Relaxed structures: Fe2Ni

Films of Fe2Ni with (010) faces were cut to different thicknesses. Each has the bulk's composition, and bare surfaces. The in-plane lattice was held at the bulk's, and all atoms relaxed.

The (010) surface of Fe2Ni (Immm), 5.1 Å film, spin-polarized, relaxed in PBEsol:
9
Lattice="2.4928 0 0 0 7.7882 0 0 0 16.3774" pbc="T T F"
Fe 1.246 2.583 6.501
Fe 1.246 5.205 6.501
Ni 1.246 0 6.573
Fe 0 1.311 8.189
Ni 0 3.894 8.189
Fe 0 6.477 8.189
Ni 1.246 0 9.804
Fe 1.246 2.583 9.876
Fe 1.246 5.205 9.876

The (010) surface of Fe2Ni (Immm), 6.8 Å film, spin-polarized, relaxed in PBEsol:
12
Lattice="2.4928 0 0 0 7.7882 0 0 0 18.0662" pbc="T T F"
Fe 1.246 2.554 6.522
Fe 1.246 5.234 6.522
Ni 1.246 0 6.568
Ni 0 3.894 8.142
Fe 0 1.288 8.189
Fe 0 6.5 8.189
Ni 1.246 0 9.924
Fe 1.246 2.606 9.877
Fe 1.246 5.182 9.877
Fe 0 1.34 11.544
Ni 0 3.894 11.498
Fe 0 6.449 11.544

The (010) surface of Fe2Ni (Immm), 8.4 Å film, spin-polarized, relaxed in PBEsol:
15
Lattice="2.4928 0 0 0 7.7882 0 0 0 19.7549" pbc="T T F"
Fe 1.246 2.557 6.506
Fe 1.246 5.231 6.506
Ni 1.246 0 6.576
Ni 0 3.894 8.14
Fe 0 1.303 8.188
Fe 0 6.485 8.188
Ni 1.246 0 9.877
Fe 1.246 2.62 9.877
Fe 1.246 5.168 9.877
Fe 0 1.303 11.567
Ni 0 3.894 11.615
Fe 0 6.485 11.567
Ni 1.246 0 13.179
Fe 1.246 2.557 13.249
Fe 1.246 5.231 13.249
